Computed properties of ScAsS3 (P21/m)

ScAsS3 was derived from ScSbS3 (P21/m) by replacing Sb by As.

How was it computed?
The geometry is from r2SCAN+D3(BJ) (our DFT code, 500 eV cutoff) under symmetry constraints. Values from the hybrid HSE06+D3(BJ) (our DFT code) and rVV10 (our DFT code) follow a separate relaxation.

Computing times, on virtual CPUs of a shared AMD EPYC server
Method | k-points | One run
r2SCAN+D3(BJ) (our DFT code) | 4×7×3 | 42 s on 1 CPU
rVV10 (our DFT code) | 4×7×3 | 31 s on 1 CPU
HSE03 (VASP) | 2×4×2 | not given
HSE06+D3(BJ) (our DFT code) | 3×4×2 | 63 s on 1 CPU
One run is the wall time to compute the 10-atom cell from scratch, at fixed geometry with those k-points, plus any analysis of its bands, orbitals and charges, which differs between methods. Semilocal runs correct the energies, forces and stresses of HSE06+D3(BJ) (our DFT code) for a coarse k-mesh, and a single run's time leaves them out.

The formation energy's elemental references include the S8 molecule. HSE06+D3(BJ) (our DFT code): In tests on layered crystals, this functional made a layer's own lattice about 1% too small, and put the layers about 3% too close. The HSE06+D3(BJ) k-mesh is coarse, which can put its gap about 0.05 eV off.

What does the calculation predict?
Property | Method and value
Band gap (eV) | r2SCAN+D3(BJ) gives 0.94, HSE06+D3(BJ) gives 1.25, rVV10 gives 0.89
Formation energy (eV/atom) | r2SCAN+D3(BJ) gives −1.226, HSE06+D3(BJ) gives −1.258, rVV10 gives −1.147
Volume per atom (Å³) | r2SCAN+D3(BJ) gives 21.32, HSE06+D3(BJ) gives 20.34, rVV10 gives 22.02
Bulk modulus (GPa) | r2SCAN+D3(BJ) gives 37, HSE06+D3(BJ) gives 44, rVV10 gives 38

In r2SCAN+D3(BJ) the gap is indirect; the valence edge is mainly S p; the conduction edge is mainly Sc d and As p. GLLB-SC in the program GPAW has no result, as it didn't converge within the allowed steps.

What is known of its stability?
At 0 K, rVV10 finds no imaginary vibration at the zone centre.

Where are the atoms?
data_ScAsS3
_symmetry_space_group_name_H-M 'P21/m'
_symmetry_Int_Tables_number 11
_cell_length_a 6.477
_cell_length_b 3.61
_cell_length_c 9.119
_cell_angle_alpha 90
_cell_angle_beta 90.16
_cell_angle_gamma 90
loop_
_atom_site_label
_atom_site_fract_x
_atom_site_fract_y
_atom_site_fract_z
S1 0.8994 0.25 0.3301
S2 0.5801 0.25 0.6667
S3 0.2314 0.25 0.0072
Sc1 0.0735 0.75 0.1701
As1 0.5904 0.25 0.2082